Relaxed structures: Sn2S2TeSe

In Sn2S2TeSe, every Sn atom was replaced by Ti, Ge, Zr or Hf. Each began in the structure of Sn2S2TeSe, and the atoms and the lattice relaxed within its symmetry.

Sn2S2TeSe (Pmc21), relaxed in rev-vdW-DF2 (VASP):
{"group": "Pmc2_1", "cell": {"a": 3.815, "b": 6.645, "c": 12.477}, "sites": [["S", "2a", 0, 0.149, 0.1054], ["S", "2a", 0, 0.4868, 0.8746], ["Se", "2b", 0.5, 0.0138, 0.3577], ["Sn", "2a", 0, 0.1768, 0.4881], ["Sn", "2b", 0.5, 0.3162, 0.9916], ["Te", "2b", 0.5, 0.3486, 0.6419]]}

Ti2S2TeSe (Pmc21), relaxed in rev-vdW-DF2 (VASP):
{"group": "Pmc2_1", "cell": {"a": 3.425, "b": 6.078, "c": 12.631}, "sites": [["S", "2a", 0, 0.0283, 0.1001], ["S", "2a", 0, 0.3682, 0.8844], ["Se", "2b", 0.5, 0.1361, 0.3611], ["Te", "2b", 0.5, 0.4704, 0.6395], ["Ti", "2a", 0, 0.2956, 0.4855], ["Ti", "2b", 0.5, 0.1889, 0.9888]]}

Ge2S2TeSe (Pmc21), relaxed in rev-vdW-DF2 (VASP):
{"group": "Pmc2_1", "cell": {"a": 3.505, "b": 6.3, "c": 12.438}, "sites": [["Ge", "2a", 0, 0.1742, 0.4841], ["Ge", "2b", 0.5, 0.3123, 0.9924], ["S", "2a", 0, 0.1417, 0.0993], ["S", "2a", 0, 0.48, 0.882], ["Se", "2b", 0.5, 0.0148, 0.3618], ["Te", "2b", 0.5, 0.358, 0.6396]]}

Zr2S2TeSe (Pmc21), relaxed in rev-vdW-DF2 (VASP):
{"group": "Pmc2_1", "cell": {"a": 3.738, "b": 6.484, "c": 12.719}, "sites": [["S", "2a", 0, 0.1312, 0.1008], ["S", "2a", 0, 0.4678, 0.8817], ["Se", "2b", 0.5, 0.0356, 0.3604], ["Te", "2b", 0.5, 0.3668, 0.64], ["Zr", "2a", 0, 0.1969, 0.4859], ["Zr", "2b", 0.5, 0.2949, 0.9907]]}

Hf2S2TeSe (Pmc21), relaxed in rev-vdW-DF2 (VASP):
{"group": "Pmc2_1", "cell": {"a": 3.712, "b": 6.422, "c": 12.757}, "sites": [["Hf", "2a", 0, 0.2013, 0.4867], ["Hf", "2b", 0.5, 0.2909, 0.9904], ["S", "2a", 0, 0.1269, 0.0992], ["S", "2a", 0, 0.4634, 0.8828], ["Se", "2b", 0.5, 0.0405, 0.362], ["Te", "2b", 0.5, 0.3712, 0.6384]]}

Ti2S2TeSe (Pmc21), held on the lattice of Sn2S2TeSe, relaxed in r2SCAN+D3(BJ) (VASP):
{"group": "Pmc2_1", "cell": {"a": 3.826, "b": 6.567, "c": 12.65}, "sites": [["S", "2a", 0, 0.1447, 0.0887], ["S", "2a", 0, 0.4781, 0.8968], ["Se", "2b", 0.5, 0.0307, 0.3758], ["Te", "2b", 0.5, 0.3614, 0.6251], ["Ti", "2a", 0, 0.1603, 0.4939], ["Ti", "2b", 0.5, 0.3114, 0.9792]]}

Ti2S2TeSe (Pmc21), held on the lattice of Sn2S2TeSe, relaxed in rev-vdW-DF2 (VASP):
{"group": "Pmc2_1", "cell": {"a": 3.815, "b": 6.645, "c": 12.476}, "sites": [["S", "2a", 0, 0.1502, 0.0918], ["S", "2a", 0, 0.4783, 0.8955], ["Se", "2b", 0.5, 0.0276, 0.3737], ["Te", "2b", 0.5, 0.3595, 0.6259], ["Ti", "2a", 0, 0.1472, 0.4968], ["Ti", "2b", 0.5, 0.3145, 0.9757]]}
